Relaxed structures: PtPd4CoSi3

Shear strain was applied to PtPd4CoSi3 between [001] and [010]. The strain is the decrease of the right angle between them, in hundredths of a radian. Indices refer to the conventional cell of the ordered crystal (Pm). Only the atoms relaxed in the strained cells.

PtPd4CoSi3 (Pm), +2.25% shear strain between [001] and [010], spin-polarized, relaxed in PBEsol (VASP):
9
Lattice="6.4522 0.0726 0.0046 0.0382 3.3925 0 -3.355 -0.0378 5.5707" pbc="T T T"
Pd 4.754 0.061 0.011
Si 0.008 1.695 0.032
Pt 2.545 1.723 0.05
Pd 0.8 0.009 1.508
Si 3.268 3.411 1.83
Co -1.256 1.69 2.164
Pd 1.877 1.717 3.401
Si -0.132 0.01 3.69
Pd 4.032 3.431 4.046

PtPd4CoSi3 (Pm), +4.5% shear strain between [001] and [010], spin-polarized, relaxed in PBEsol (VASP):
9
Lattice="6.4522 0.1452 0.0046 0.0763 3.3925 0.0001 -3.355 -0.0756 5.5707" pbc="T T T"
Pd 4.759 0.123 0.013
Si 0.031 1.694 0.03
Pt 2.562 1.749 0.049
Pd 0.801 0.018 1.509
Si 3.304 3.429 1.827
Co -1.232 1.684 2.165
Pd 1.888 1.736 3.404
Si -0.133 0.021 3.691
Pd 4.069 3.469 4.042

PtPd4CoSi3 (Pm), +6.75% shear strain between [001] and [010], spin-polarized, relaxed in PBEsol (VASP):
9
Lattice="6.4522 0.2178 0.0046 0.1145 3.3925 0.0001 -3.355 -0.1134 5.5707" pbc="T T T"
Pd 4.766 0.189 0.02
Si 0.056 1.695 0.028
Pt 2.575 1.772 0.043
Pd 0.805 0.027 1.508
Si 3.337 3.44 1.821
Co -1.193 1.687 2.174
Pd 1.891 1.756 3.411
Si -0.136 0.028 3.692
Pd 4.1 3.508 4.034
